PtZn4Co4 (Cm)

This crystal was derived from PtPd8 (I4/mmm) by replacing Pd by Zn, then replacing 50% of the Zn by Co in an ordered pattern.

The geometry is from PBEsol (VASP, 450 eV cutoff) under symmetry constraints. Single-point runs followed with r2SCAN (VASP). Values from the machine-learned potential PET-OMat-S follow a separate relaxation.

Computing times, on virtual CPUs of a shared Intel Xeon server
Method | k-points | One run
PBEsol (VASP) | 8×8×8 | not given
r2SCAN (VASP) | 8×8×8 | not given
mBEEF (VASP) | 8×8×8 | not given
PET-OMat-S | n/a | under 1 s on 1 CPU
PBEsol+DMFT (w2dynamics) | 10×10×10 | 16 min on 16 CPUs
One run is the wall time to compute the 9-atom cell from scratch, at fixed geometry with those k-points, plus any analysis of its bands, orbitals and charges, which differs between methods. DMFT's k-points and times are for primitive cells, which can have fewer atoms, and one run covers its bands and all the iterations of its loop.

Bulk PtZn4Co4 was computed with parallel spins. At its relaxed geometry under PBEsol, one antiparallel start ends about 115 meV per magnetic atom higher, and no other order was tried.

{"space_group": "Cm (No. 8)", "abc_angstrom": [10.907, 3.639, 7.697], "angles": [90, 134.55, 90], "sites": [["Co", "2a", 0.3383, 0, 0.0107], ["Zn", "2a", 0.6721, 0, 0.0093], ["Co", "2a", 0.6737, 0, 0.3449], ["Co", "2a", 0.3218, 0, 0.6449], ["Co", "2a", 0.3308, 0, 0.3333], ["Zn", "2a", 0.6709, 0, 0.6698], ["Zn", "2a", 0.9921, 0, 0.6571], ["Zn", "2a", 0.9995, 0, 0.3306], ["Pt", "2a", 0.0008, 0, 0.9994]]}

Property | Method and value
Formation energy (eV/atom) | PBEsol gives −0.041, PET-OMat-S gives −0.040
Spin moment per atom (μB) | PBEsol gives 0.57, r2SCAN gives 0.69
Volume per atom (Å³) | PBEsol gives 12.10, PET-OMat-S gives 12.73
Bulk modulus (GPa) | PET-OMat-S gives 138

It has no band gap in PBEsol, and the states at the Fermi level are mainly Co d. Dynamical mean-field theory (PBEsol+DMFT in w2dynamics; U = 7.3 eV and J = 0.88 eV on Co d) describes the paramagnet at 600 K. Such results depend on U and J. The paramagnet is a Fermi liquid. It has a mass enhancement of 2.4 and unscreened d moments of up to 0.8 μB.

At 0 K, PET-OMat-S finds no imaginary vibration in a supercell of 72 atoms.